Crystal record: W2TiTa2C5 (R3m)

W2TiTa2C5 was built from Cr2TiTa2C5 (R3m; itself made from TaC by substitution) by replacing Cr by W.

How was it computed?
VASP relaxed the cell in PBEsol, with PBE PAW potentials (C, Ti_sv, Ta_pv, W_sv), a 520 eV cutoff, Gaussian smearing of 0.1 eV. A copy was also relaxed with the machine-learned potential SevenNet-l3i5 and rMS-RPBEl (VASP).

Computing times, on virtual CPUs of a shared Intel Xeon server
Method | k-points | One run
PBEsol (VASP) | 12×12×12 | 2.5 min on 6 CPUs
r2SCAN (VASP) | 12×12×12 | 1.9 min on 16 CPUs
rMS-RPBEl (VASP) | 12×12×12 | 2.1 min on 16 CPUs
SevenNet-l3i5 | n/a | 1 s on 1 CPU
One run is the wall time to compute the 10-atom cell from scratch, at fixed geometry with those k-points, plus any analysis of its bands, orbitals and charges, which differs between methods.

A machine-learned potential finds that this structure, once disturbed, distorts and gains at least 9 meV per atom. The formation energy's elemental references include diamond-cubic C. rMS-RPBEl is a regularised meta-GGA “made simple”, meant for molecules on metals. The density of states is a broadened average over interpolated bands, and can be 20% or more from the value at the Fermi level itself.

What does the calculation predict?
Property | PBEsol | SevenNet-l3i5 | rMS-RPBEl
Formation energy (eV/atom) | −0.416 | −0.387 | −0.330
Volume per atom (Å³) | 10.47 | 10.78 | 10.63
Bulk modulus (GPa) | n/a | 300 | n/a
Density of states at E_F (states/eV per atom) | 0.36 | n/a | 0.36

It has no band gap in PBEsol. With 16×16×16 k-points in place of 12×12×12, PBEsol gives a density of states at E_F of 0.39 states/eV per atom.

What is known of its stability?
At 0 K, SevenNet-l3i5 finds no imaginary vibration in a supercell of 40 atoms.

Where are the atoms?
The crystal is trigonal (R3m). Its primitive cell in extended XYZ format, in Å:
10
Lattice="3.0927 0 0 -1.5463 -2.6783 0 0 1.7856 -12.6362" pbc="T T T"
C 1.546 -0.893 -1.219
C 0 0 -3.805
C 0 -1.786 -6.309
C 1.546 -0.893 -8.887
C 0 0 -11.377
Ti 1.546 -0.893 -12.61
W 1.546 -0.893 -5.055
W 1.546 0.893 -10.145
Ta 0 -1.786 -2.497
Ta 0 0 -7.597